Relaxed structures: SrMoO4

Hydrostatic pressure was applied to SrMoO4. The atoms and the lattice relaxed at each pressure.

SrMoO4 (I41/a), relaxed in HSE06 (VASP):
{"group": "I4_1/a", "origin": 2, "cell": {"a": 5.427, "c": 12.061}, "sites": [["Mo", "4b", 0, 0.25, 0.625], ["O", "16f", 0.1341, 0.4858, 0.7055], ["Sr", "4a", 0, 0.25, 0.125]]}

SrMoO4 (I41/a), relaxed in vdW-DF2 (VASP):
{"group": "I4_1/a", "origin": 2, "cell": {"a": 5.522, "c": 12.318}, "sites": [["Mo", "4a", 0, 0.25, 0.125], ["O", "16f", 0.1348, 0.4886, 0.2057], ["Sr", "4b", 0, 0.25, 0.625]]}

SrMoO4 (I41/a), at 4 GPa, relaxed in HSE06 (VASP):
{"group": "I4_1/a", "origin": 2, "cell": {"a": 5.348, "c": 11.794}, "sites": [["Mo", "4b", 0, 0.25, 0.625], ["O", "16f", 0.1406, 0.4857, 0.7072], ["Sr", "4a", 0, 0.25, 0.125]]}

SrMoO4 (I41/a), at 4 GPa, relaxed in PBEsol (GPAW):
{"group": "I4_1/a", "origin": 2, "cell": {"a": 5.304, "c": 11.653}, "sites": [["Mo", "4a", 0, 0.25, 0.125], ["O", "16f", 0.145, 0.4859, 0.2087], ["Sr", "4b", 0, 0.25, 0.625]]}

SrMoO4 (I41/a), at 4 GPa, relaxed in r2SCAN (VASP):
{"group": "I4_1/a", "origin": 2, "cell": {"a": 5.346, "c": 11.734}, "sites": [["Mo", "4b", 0, 0.25, 0.625], ["O", "16f", 0.1449, 0.4856, 0.7084], ["Sr", "4a", 0, 0.25, 0.125]]}

SrMoO4 (I41/a), at 4 GPa, relaxed in vdW-DF2 (VASP):
{"group": "I4_1/a", "origin": 2, "cell": {"a": 5.438, "c": 12.051}, "sites": [["Mo", "4a", 0, 0.25, 0.125], ["O", "16f", 0.1411, 0.4886, 0.2074], ["Sr", "4b", 0, 0.25, 0.625]]}

SrMoO4 (I41/a), at 8 GPa, relaxed in HSE06 (VASP):
{"group": "I4_1/a", "origin": 2, "cell": {"a": 5.286, "c": 11.573}, "sites": [["Mo", "4b", 0, 0.25, 0.625], ["O", "16f", 0.1463, 0.4851, 0.7087], ["Sr", "4a", 0, 0.25, 0.125]]}

SrMoO4 (I41/a), at 8 GPa, relaxed in PBEsol (GPAW):
{"group": "I4_1/a", "origin": 2, "cell": {"a": 5.247, "c": 11.433}, "sites": [["Mo", "4a", 0, 0.25, 0.125], ["O", "16f", 0.151, 0.4848, 0.2103], ["Sr", "4b", 0, 0.25, 0.625]]}

SrMoO4 (I41/a), at 8 GPa, relaxed in r2SCAN (VASP):
{"group": "I4_1/a", "origin": 2, "cell": {"a": 5.289, "c": 11.52}, "sites": [["Mo", "4a", 0, 0.25, 0.125], ["O", "16f", 0.1505, 0.4847, 0.2099], ["Sr", "4b", 0, 0.25, 0.625]]}

SrMoO4 (I41/a), at 8 GPa, relaxed in vdW-DF2 (VASP):
{"group": "I4_1/a", "origin": 2, "cell": {"a": 5.374, "c": 11.829}, "sites": [["Mo", "4b", 0, 0.25, 0.625], ["O", "16f", 0.1464, 0.4881, 0.7089], ["Sr", "4a", 0, 0.25, 0.125]]}

SrMoO4 (I41/a), at 12 GPa, relaxed in HSE06 (VASP):
{"group": "I4_1/a", "origin": 2, "cell": {"a": 5.237, "c": 11.378}, "sites": [["Mo", "4b", 0, 0.25, 0.625], ["O", "16f", 0.1515, 0.4841, 0.7102], ["Sr", "4a", 0, 0.25, 0.125]]}

SrMoO4 (I41/a), at 12 GPa, relaxed in PBEsol (GPAW):
{"group": "I4_1/a", "origin": 2, "cell": {"a": 5.201, "c": 11.237}, "sites": [["Mo", "4b", 0, 0.25, 0.625], ["O", "16f", 0.1564, 0.4835, 0.7117], ["Sr", "4a", 0, 0.25, 0.125]]}

SrMoO4 (I41/a), at 12 GPa, relaxed in r2SCAN (VASP):
{"group": "I4_1/a", "origin": 2, "cell": {"a": 5.242, "c": 11.332}, "sites": [["Mo", "4b", 0, 0.25, 0.625], ["O", "16f", 0.1556, 0.4836, 0.7113], ["Sr", "4a", 0, 0.25, 0.125]]}

SrMoO4 (I41/a), at 12 GPa, relaxed in vdW-DF2 (VASP):
{"group": "I4_1/a", "origin": 2, "cell": {"a": 5.322, "c": 11.634}, "sites": [["Mo", "4b", 0, 0.25, 0.625], ["O", "16f", 0.1515, 0.4872, 0.7102], ["Sr", "4a", 0, 0.25, 0.125]]}

SrMoO4 (I41/a), at 16 GPa, relaxed in HSE06 (VASP):
{"group": "I4_1/a", "origin": 2, "cell": {"a": 5.195, "c": 11.203}, "sites": [["Mo", "4b", 0, 0.25, 0.625], ["O", "16f", 0.1563, 0.4829, 0.7115], ["Sr", "4a", 0, 0.25, 0.125]]}

SrMoO4 (I41/a), at 16 GPa, relaxed in PBEsol (GPAW):
{"group": "I4_1/a", "origin": 2, "cell": {"a": 5.162, "c": 11.062}, "sites": [["Mo", "4a", 0, 0.25, 0.125], ["O", "16f", 0.1612, 0.4821, 0.2131], ["Sr", "4b", 0, 0.25, 0.625]]}

SrMoO4 (I41/a), at 16 GPa, relaxed in r2SCAN (VASP):
{"group": "I4_1/a", "origin": 2, "cell": {"a": 5.203, "c": 11.162}, "sites": [["Mo", "4b", 0, 0.25, 0.625], ["O", "16f", 0.1602, 0.4824, 0.7126], ["Sr", "4a", 0, 0.25, 0.125]]}

SrMoO4 (I41/a), at 16 GPa, relaxed in vdW-DF2 (VASP):
{"group": "I4_1/a", "origin": 2, "cell": {"a": 5.278, "c": 11.458}, "sites": [["Mo", "4b", 0, 0.25, 0.625], ["O", "16f", 0.1561, 0.486, 0.7115], ["Sr", "4a", 0, 0.25, 0.125]]}
